Relaxed structures: Zr2TiGe2

One point defect at a time was put into Zr2TiGe2: Ti vacancy; Zr vacancy. The perfect cell has 30 atoms. Its lattice was held, and the atoms relaxed.

Zr2TiGe2 (P4/mbm), relaxed in r2SCAN+D3(BJ):
{"group": "P4/mbm", "cell": {"a": 6.932, "c": 3.779}, "sites": [["Ge", "4h", 0.1318, 0.3682, 0.5], ["Ti", "2b", 0, 0, 0.5], ["Zr", "4g", 0.1713, 0.6713, 0]]}

A neutral Ti vacancy in Zr2TiGe2 (P4/mbm), 30-atom cell, relaxed in r2SCAN:
{"group": "P4/m", "cell": {"a": 6.966, "c": 11.407}, "sites": [["Ge", "4j", 0.1312, 0.3727, 0], ["Ge", "8l", 0.1317, 0.3678, 0.3325], ["Ti", "1c", 0.5, 0.5, 0], ["Ti", "2g", 0, 0, 0.3558], ["Ti", "2h", 0.5, 0.5, 0.322], ["Zr", "4k", 0.1729, 0.6696, 0.5], ["Zr", "8l", 0.171, 0.6742, 0.1653]]}

A neutral Ti vacancy in Zr2TiGe2 (P4/mbm), 30-atom cell, relaxed in PBEsol:
{"group": "P4/m", "cell": {"a": 6.913, "c": 11.277}, "sites": [["Ge", "4j", 0.1309, 0.3714, 0], ["Ge", "8l", 0.1314, 0.3675, 0.3326], ["Ti", "1c", 0.5, 0.5, 0], ["Ti", "2g", 0, 0, 0.3546], ["Ti", "2h", 0.5, 0.5, 0.3226], ["Zr", "4k", 0.173, 0.6697, 0.5], ["Zr", "8l", 0.1714, 0.6732, 0.1657]]}

A neutral Ti vacancy in Zr2TiGe2 (P4/mbm), 30-atom cell, relaxed in r2SCAN+D3(BJ):
{"group": "P4/m", "cell": {"a": 6.932, "c": 11.338}, "sites": [["Ge", "4j", 0.1308, 0.3725, 0], ["Ge", "8l", 0.1314, 0.3679, 0.3326], ["Ti", "1c", 0.5, 0.5, 0], ["Ti", "2g", 0, 0, 0.356], ["Ti", "2h", 0.5, 0.5, 0.3219], ["Zr", "4k", 0.1733, 0.6694, 0.5], ["Zr", "8l", 0.1709, 0.6746, 0.1653]]}

A neutral Zr vacancy in Zr2TiGe2 (P4/mbm), 30-atom cell, relaxed in r2SCAN:
{"group": "Amm2", "cell": {"a": 11.407, "b": 9.852, "c": 9.852}, "sites": [["Ge", "2b", 0.5, 0, 0.1321], ["Ge", "2b", 0.5, 0, 0.8693], ["Ge", "4c", 0.1583, 0, 0.8583], ["Ge", "4c", 0.1678, 0, 0.1302], ["Ge", "4e", 0.5, 0.1329, 0.501], ["Ge", "8f", 0.1663, 0.1305, 0.5016], ["Ti", "4e", 0.5, 0.2498, 0.7508], ["Ti", "8f", 0.169, 0.2492, 0.2511], ["Zr", "2a", 0, 0, 0.3304], ["Zr", "4c", 0.3332, 0, 0.3302], ["Zr", "4c", 0.3341, 0, 0.6734], ["Zr", "4d", 0, 0.1712, 0.0008], ["Zr", "8f", 0.3314, 0.1712, 0.9992]]}

A neutral Zr vacancy in Zr2TiGe2 (P4/mbm), 30-atom cell, relaxed in PBEsol:
{"group": "Amm2", "cell": {"a": 11.277, "b": 9.776, "c": 9.776}, "sites": [["Ge", "2b", 0.5, 0, 0.1322], ["Ge", "2b", 0.5, 0, 0.8696], ["Ge", "4c", 0.1562, 0, 0.8564], ["Ge", "4c", 0.1679, 0, 0.1294], ["Ge", "4e", 0.5, 0.1329, 0.5012], ["Ge", "8f", 0.1659, 0.1302, 0.5029], ["Ti", "4e", 0.5, 0.2499, 0.7508], ["Ti", "8f", 0.1681, 0.2482, 0.2517], ["Zr", "2a", 0, 0, 0.3287], ["Zr", "4c", 0.3328, 0, 0.3301], ["Zr", "4c", 0.3342, 0, 0.6735], ["Zr", "4d", 0, 0.1718, 0.001], ["Zr", "8f", 0.3311, 0.1715, 0.9988]]}

A neutral Zr vacancy in Zr2TiGe2 (P4/mbm), 30-atom cell, relaxed in r2SCAN+D3(BJ):
{"group": "Amm2", "cell": {"a": 11.338, "b": 9.804, "c": 9.804}, "sites": [["Ge", "2b", 0.5, 0, 0.1319], ["Ge", "2b", 0.5, 0, 0.8696], ["Ge", "4c", 0.1576, 0, 0.8579], ["Ge", "4c", 0.1677, 0, 0.1298], ["Ge", "4e", 0.5, 0.1328, 0.5011], ["Ge", "8f", 0.166, 0.13, 0.5021], ["Ti", "4e", 0.5, 0.2498, 0.7508], ["Ti", "8f", 0.1686, 0.2491, 0.2512], ["Zr", "2a", 0, 0, 0.33], ["Zr", "4c", 0.3331, 0, 0.3301], ["Zr", "4c", 0.3341, 0, 0.6736], ["Zr", "4d", 0, 0.1716, 0.0007], ["Zr", "8f", 0.3312, 0.1714, 0.9991]]}
